Relaxed structures: ZrMoS4

Biaxial strain was applied to ZrMoS4 in the (0001) plane. Positive strain is tensile. The atoms and the rest of the lattice relaxed, so that the only stress is the imposed one.

ZrMoS4 (P-6m2), +1% biaxial strain in the (0001) plane, relaxed in rev-vdW-DF2 (VASP):
{"group": "P-6m2", "cell": {"a": 3.389, "c": 12.189}, "sites": [["Mo", "1c", "1/3", "2/3", 0], ["S", "2g", 0, 0, 0.1231], ["S", "2h", "1/3", "2/3", 0.3669], ["Zr", "1b", 0, 0, 0.5]]}

ZrMoS4 (P-6m2), +2% biaxial strain in the (0001) plane, relaxed in rev-vdW-DF2 (VASP):
{"group": "P-6m2", "cell": {"a": 3.423, "c": 12.14}, "sites": [["Mo", "1c", "1/3", "2/3", 0], ["S", "2g", 0, 0, 0.1229], ["S", "2h", "1/3", "2/3", 0.3672], ["Zr", "1b", 0, 0, 0.5]]}

ZrMoS4 (P-6m2), +3% biaxial strain in the (0001) plane, relaxed in rev-vdW-DF2 (VASP):
{"group": "P-6m2", "cell": {"a": 3.456, "c": 12.09}, "sites": [["Mo", "1c", "1/3", "2/3", 0], ["S", "2g", 0, 0, 0.1227], ["S", "2h", "1/3", "2/3", 0.3675], ["Zr", "1b", 0, 0, 0.5]]}

ZrMoS4 (P-6m2), +3% biaxial strain in the (0001) plane, other dimensions held, relaxed in rev-vdW-DF2 (VASP):
{"group": "P-6m2", "cell": {"a": 3.456, "c": 12.238}, "sites": [["Mo", "1c", "1/3", "2/3", 0], ["S", "2g", 0, 0, 0.1213], ["S", "2h", "1/3", "2/3", 0.369], ["Zr", "1b", 0, 0, 0.5]]}
